Crystal record: Ga8TeSe7 (Cm)

The starting structure is that of GaSe (P-6m2), with 1/8 of the Se replaced by Te in one ordered arrangement.

The geometry is from r2SCAN+D3(BJ) (our DFT code, 500 eV cutoff) under symmetry constraints. Values from rVV10 (our DFT code) and the machine-learned potential MACE-MPA-0+D3(BJ) follow a separate relaxation.

Computing times, on virtual CPUs of a shared AMD EPYC server
Method | k-points | One run
r2SCAN+D3(BJ) (our DFT code) | 6×4×6 | 3.2 min on 2 CPUs
r2SCAN+D3(BJ) (VASP) | 6×4×6 | not given
rVV10 (our DFT code) | 6×4×6 | 2.1 min on 2 CPUs
LAK (VASP) | 6×4×6 | not given
TASK (GPAW) | 6×4×6 | not given
LC-ωPBE (VASP) | 3×2×3 | not given
HSE06+D3(BJ) (VASP) | 3×2×3 | not given
MACE-MPA-0+D3(BJ) | n/a | under 1 s on 1 CPU
One run is the wall time to compute the 16-atom cell from scratch, at fixed geometry with those k-points, plus any analysis of its bands, orbitals and charges, which differs between methods. Semilocal runs correct the energies, forces and stresses of LC-ωPBE (VASP) and HSE06+D3(BJ) (VASP) for a coarse k-mesh, and a single run's time leaves them out.

The crystal is monoclinic (Cm). Its primitive cell in POSCAR format:
Ga8TeSe7
1.0
0 3.8007 0
-1.271 0 6.4427
16.5601 -1.9003 -0.0627
Ga Se Te
8 7 1
Direct
0.9654 0.9601 0.9308
0.5399 0.5424 0.0797
0.2858 0.9505 0.5716
0.2109 0.8763 0.4218
0.465 0.4722 0.9301
0.04 0.04 0.08
0.7857 0.4521 0.5714
0.7108 0.3773 0.4217
0.0752 0.7422 0.1505
0.6761 0.0087 0.3522
0.8205 0.1531 0.6411
0.5746 0.2427 0.1493
0.93 0.5983 0.8599
0.1758 0.5084 0.3516
0.321 0.6522 0.642
0.4231 0.0902 0.8463

At 0 K, rVV10 finds no imaginary vibration at the zone centre.

Property | Method and value
Formation energy (eV/atom) | r2SCAN+D3(BJ) gives −0.638, rVV10 gives −0.521, MACE-MPA-0+D3(BJ) gives −0.562
Bulk modulus (GPa) | rVV10 gives 30, MACE-MPA-0+D3(BJ) gives 35
Shear modulus (GPa) | rVV10 gives 17, MACE-MPA-0+D3(BJ) gives 20